Relaxed structures: TaW2Si6

One point defect at a time was put into TaW2Si6: W vacancy; Si-on-W antisite. The perfect cell has 27 atoms. Its lattice was held, and the atoms relaxed.

A neutral W vacancy in TaW2Si6 (Fmmm), 27-atom cell, relaxed in PBE (VASP):
{"group": "Fmm2", "cell": {"a": 7.967, "b": 13.788, "c": 13.784}, "sites": [["Si", "8d", 0.1627, 0, 0.5023], ["Si", "8d", 0.1628, 0, 0.8288], ["Si", "8d", 0.1643, 0, 0.1679], ["Si", "16e", 0.1619, 0.1645, 0.6677], ["Si", "16e", 0.168, 0.1668, 0], ["Si", "16e", 0.1681, 0.1667, 0.3325], ["Ta", "4a", 0, 0, 0.0016], ["Ta", "8c", 0, 0.1672, 0.4997], ["W", "4a", 0, 0, 0.3314], ["W", "8c", 0, 0.1641, 0.167], ["W", "8c", 0, 0.1679, 0.8335]]}

A neutral Si-on-W antisite in TaW2Si6 (Fmmm), 27-atom cell, relaxed in PBE (VASP):
{"group": "Fmm2", "cell": {"a": 7.967, "b": 13.788, "c": 13.784}, "sites": [["Si", "4a", 0, 0, 0.6327], ["Si", "8d", 0.1579, 0, 0.8286], ["Si", "8d", 0.1631, 0, 0.1674], ["Si", "8d", 0.1767, 0, 0.4862], ["Si", "16e", 0.1649, 0.1705, 0.6725], ["Si", "16e", 0.1659, 0.167, 0.003], ["Si", "16e", 0.1674, 0.1664, 0.3356], ["Ta", "4a", 0, 0, 0.0017], ["Ta", "8c", 0, 0.1641, 0.5046], ["W", "4a", 0, 0, 0.3315], ["W", "8c", 0, 0.1651, 0.171], ["W", "8c", 0, 0.1692, 0.8369]]}
